Relaxed structures: Bi3GaS3Te3

Biaxial strain was applied to Bi3GaS3Te3 in the (001) plane. Positive strain is tensile. Indices refer to the conventional cell of the ordered crystal (Pm). The atoms and the rest of the lattice relaxed, so that the only stress is the imposed one.

Bi3GaS3Te3 (Pm), -1.2% biaxial strain in the (001) plane, relaxed in r2SCAN+rVV10 (VASP):
{"group": "Pm", "cell": {"a": 7.045, "b": 4.069, "c": 10.774, "beta": 106.95}, "sites": [["Bi", "1a", 0.6245, 0, 0.8176], ["Bi", "1b", 0.1229, 0.5, 0.8282], ["Bi", "1b", 0.8743, 0.5, 0.1647], ["Ga", "1a", 0.3371, 0, 0.2354], ["S", "1a", 0.0868, 0, 0.0409], ["S", "1b", 0.2706, 0.5, 0.3353], ["S", "1b", 0.5249, 0.5, 0.9737], ["Te", "1a", 0.2146, 0, 0.6499], ["Te", "1a", 0.7309, 0, 0.3227], ["Te", "1b", 0.7134, 0.5, 0.6316]]}

Bi3GaS3Te3 (Pm), -1.2% biaxial strain in the (001) plane, relaxed in rev-vdW-DF2 (VASP):
{"group": "Pm", "cell": {"a": 7.086, "b": 4.089, "c": 10.586, "beta": 107.17}, "sites": [["Bi", "1a", 0.6202, 0, 0.8198], ["Bi", "1b", 0.1188, 0.5, 0.8235], ["Bi", "1b", 0.8792, 0.5, 0.168], ["Ga", "1a", 0.3422, 0, 0.2344], ["S", "1a", 0.082, 0, 0.0364], ["S", "1b", 0.277, 0.5, 0.3393], ["S", "1b", 0.5216, 0.5, 0.9785], ["Te", "1a", 0.212, 0, 0.6409], ["Te", "1a", 0.7386, 0, 0.3312], ["Te", "1b", 0.7084, 0.5, 0.6281]]}

Bi3GaS3Te3 (Pm), +1.2% biaxial strain in the (001) plane, relaxed in r2SCAN+rVV10 (VASP):
{"group": "Pm", "cell": {"a": 7.216, "b": 4.167, "c": 10.492, "beta": 107.61}, "sites": [["Bi", "1a", 0.619, 0, 0.8193], ["Bi", "1b", 0.1251, 0.5, 0.8283], ["Bi", "1b", 0.874, 0.5, 0.1689], ["Ga", "1a", 0.336, 0, 0.2319], ["S", "1a", 0.0793, 0, 0.0355], ["S", "1b", 0.2806, 0.5, 0.3336], ["S", "1b", 0.5273, 0.5, 0.9777], ["Te", "1a", 0.2135, 0, 0.6459], ["Te", "1a", 0.7271, 0, 0.3227], ["Te", "1b", 0.7181, 0.5, 0.6362]]}

Bi3GaS3Te3 (Pm), +1.2% biaxial strain in the (001) plane, relaxed in rev-vdW-DF2 (VASP):
{"group": "Pm", "cell": {"a": 7.258, "b": 4.188, "c": 10.299, "beta": 107.95}, "sites": [["Bi", "1a", 0.614, 0, 0.8203], ["Bi", "1b", 0.1207, 0.5, 0.8237], ["Bi", "1b", 0.8805, 0.5, 0.1723], ["Ga", "1a", 0.3422, 0, 0.2319], ["S", "1a", 0.0755, 0, 0.0319], ["S", "1b", 0.2861, 0.5, 0.3385], ["S", "1b", 0.5239, 0.5, 0.9819], ["Te", "1a", 0.209, 0, 0.6362], ["Te", "1a", 0.7367, 0, 0.332], ["Te", "1b", 0.7115, 0.5, 0.6314]]}

Bi3GaS3Te3 (Pm), +2.4% biaxial strain in the (001) plane, relaxed in r2SCAN+rVV10 (VASP):
{"group": "Pm", "cell": {"a": 7.302, "b": 4.217, "c": 10.369, "beta": 108.04}, "sites": [["Bi", "1a", 0.6163, 0, 0.8195], ["Bi", "1b", 0.1254, 0.5, 0.8289], ["Bi", "1b", 0.8736, 0.5, 0.1713], ["Ga", "1a", 0.3359, 0, 0.2303], ["S", "1a", 0.0767, 0, 0.033], ["S", "1b", 0.2853, 0.5, 0.3324], ["S", "1b", 0.529, 0.5, 0.9789], ["Te", "1a", 0.2122, 0, 0.6446], ["Te", "1a", 0.7259, 0, 0.323], ["Te", "1b", 0.7197, 0.5, 0.6381]]}

Bi3GaS3Te3 (Pm), +2.4% biaxial strain in the (001) plane, relaxed in rev-vdW-DF2 (VASP):
{"group": "Pm", "cell": {"a": 7.344, "b": 4.238, "c": 10.167, "beta": 108.39}, "sites": [["Bi", "1a", 0.6114, 0, 0.8196], ["Bi", "1b", 0.1214, 0.5, 0.8241], ["Bi", "1b", 0.8804, 0.5, 0.1744], ["Ga", "1a", 0.342, 0, 0.2319], ["S", "1a", 0.0738, 0, 0.0304], ["S", "1b", 0.2894, 0.5, 0.3387], ["S", "1b", 0.5255, 0.5, 0.9822], ["Te", "1a", 0.2072, 0, 0.6342], ["Te", "1a", 0.7359, 0, 0.3325], ["Te", "1b", 0.713, 0.5, 0.6321]]}

Bi3GaS3Te3 (Pm), +2.4% biaxial strain in the (001) plane, other dimensions held, relaxed in r2SCAN+rVV10 (VASP):
{"group": "Pm", "cell": {"a": 7.302, "b": 4.217, "c": 10.652, "beta": 107.6}, "sites": [["Bi", "1a", 0.6216, 0, 0.82], ["Bi", "1b", 0.1289, 0.5, 0.8333], ["Bi", "1b", 0.869, 0.5, 0.1683], ["Ga", "1a", 0.3301, 0, 0.2279], ["S", "1a", 0.0763, 0, 0.0345], ["S", "1b", 0.2792, 0.5, 0.3275], ["S", "1b", 0.533, 0.5, 0.9756], ["Te", "1a", 0.2169, 0, 0.6541], ["Te", "1a", 0.7189, 0, 0.316], ["Te", "1b", 0.7261, 0.5, 0.6428]]}

Bi3GaS3Te3 (Pm), +2.4% biaxial strain in the (001) plane, other dimensions held, relaxed in rev-vdW-DF2 (VASP):
{"group": "Pm", "cell": {"a": 7.344, "b": 4.238, "c": 10.459, "beta": 107.93}, "sites": [["Bi", "1a", 0.6175, 0, 0.8189], ["Bi", "1b", 0.1254, 0.5, 0.829], ["Bi", "1b", 0.8747, 0.5, 0.1714], ["Ga", "1a", 0.3351, 0, 0.2305], ["S", "1a", 0.0737, 0, 0.0325], ["S", "1b", 0.2829, 0.5, 0.3346], ["S", "1b", 0.5307, 0.5, 0.9774], ["Te", "1a", 0.212, 0, 0.6445], ["Te", "1a", 0.7272, 0, 0.3248], ["Te", "1b", 0.7208, 0.5, 0.6363]]}
